Relaxed structures: Ta3NbN4

Biaxial strain was applied to Ta3NbN4 in the (010) plane. Positive strain is tensile. Indices refer to the conventional cell of the ordered crystal (Imm2). On the hexagonal axes of the simpler crystal in which Nb and Ta aren't told apart, (010) is of the type {0001}. The atoms and the rest of the lattice relaxed, so that the only stress is the imposed one.

Ta3NbN4 (Imm2), relaxed in r2SCAN (VASP):
{"group": "Imm2", "cell": {"a": 2.944, "b": 11.544, "c": 5.099}, "sites": [["N", "4d", 0, 0.1256, 0.6688], ["N", "4d", 0, 0.3749, 0.6645], ["Nb", "2b", 0, 0.5, 0.0009], ["Ta", "2a", 0, 0, 0.999], ["Ta", "4d", 0, 0.2505, 0]]}

Ta3NbN4 (Imm2), -0.5% biaxial strain in the (010) plane, relaxed in r2SCAN (VASP):
{"group": "Imm2", "cell": {"a": 2.929, "b": 11.564, "c": 5.074}, "sites": [["N", "4d", 0, 0.1256, 0.6688], ["N", "4d", 0, 0.3749, 0.6646], ["Nb", "2b", 0, 0.5, 0.0008], ["Ta", "2a", 0, 0, 0.999], ["Ta", "4d", 0, 0.2505, 0]]}

Ta3NbN4 (Imm2), -0.5% biaxial strain in the (010) plane, relaxed in PBEsol (VASP):
{"group": "Imm2", "cell": {"a": 2.913, "b": 11.499, "c": 5.046}, "sites": [["N", "4d", 0, 0.1254, 0.6684], ["N", "4d", 0, 0.3749, 0.6649], ["Nb", "2b", 0, 0.5, 0.0007], ["Ta", "2a", 0, 0, 0.9992], ["Ta", "4d", 0, 0.2505, 0]]}

Ta3NbN4 (Imm2), +0.5% biaxial strain in the (010) plane, relaxed in r2SCAN (VASP):
{"group": "Imm2", "cell": {"a": 2.958, "b": 11.524, "c": 5.124}, "sites": [["N", "4d", 0, 0.1256, 0.6689], ["N", "4d", 0, 0.3748, 0.6644], ["Nb", "2b", 0, 0.5, 0.0009], ["Ta", "2a", 0, 0, 0.999], ["Ta", "4d", 0, 0.2505, 0]]}

Ta3NbN4 (Imm2), +0.5% biaxial strain in the (010) plane, relaxed in PBEsol (VASP):
{"group": "Imm2", "cell": {"a": 2.943, "b": 11.456, "c": 5.097}, "sites": [["N", "4d", 0, 0.1254, 0.3314], ["N", "4d", 0, 0.3749, 0.3353], ["Nb", "2b", 0, 0.5, 0.9992], ["Ta", "2a", 0, 0, 0.0009], ["Ta", "4d", 0, 0.2505, 0]]}

Ta3NbN4 (Imm2), +1% biaxial strain in the (010) plane, relaxed in r2SCAN (VASP):
{"group": "Imm2", "cell": {"a": 2.973, "b": 11.504, "c": 5.15}, "sites": [["N", "4d", 0, 0.1256, 0.331], ["N", "4d", 0, 0.3748, 0.3357], ["Nb", "2b", 0, 0.5, 0.999], ["Ta", "2a", 0, 0, 0.0011], ["Ta", "4d", 0, 0.2505, 0]]}

Ta3NbN4 (Imm2), +1% biaxial strain in the (010) plane, relaxed in PBEsol (VASP):
{"group": "Imm2", "cell": {"a": 2.957, "b": 11.436, "c": 5.122}, "sites": [["N", "4d", 0, 0.1254, 0.6687], ["N", "4d", 0, 0.3749, 0.6647], ["Nb", "2b", 0, 0.5, 0.0009], ["Ta", "2a", 0, 0, 0.9991], ["Ta", "4d", 0, 0.2505, 0]]}

Ta3NbN4 (Imm2), +1% biaxial strain in the (010) plane, other dimensions held, relaxed in r2SCAN (VASP):
{"group": "Imm2", "cell": {"a": 2.973, "b": 11.544, "c": 5.15}, "sites": [["N", "4d", 0, 0.1256, 0.331], ["N", "4d", 0, 0.3748, 0.3357], ["Nb", "2b", 0, 0.5, 0.999], ["Ta", "2a", 0, 0, 0.0011], ["Ta", "4d", 0, 0.2505, 0]]}

Ta3NbN4 (Imm2), +1% biaxial strain in the (010) plane, other dimensions held, relaxed in PBEsol (VASP):
{"group": "Imm2", "cell": {"a": 2.957, "b": 11.477, "c": 5.122}, "sites": [["N", "4d", 0, 0.1254, 0.6687], ["N", "4d", 0, 0.3749, 0.6647], ["Nb", "2b", 0, 0.5, 0.0009], ["Ta", "2a", 0, 0, 0.9991], ["Ta", "4d", 0, 0.2505, 0]]}
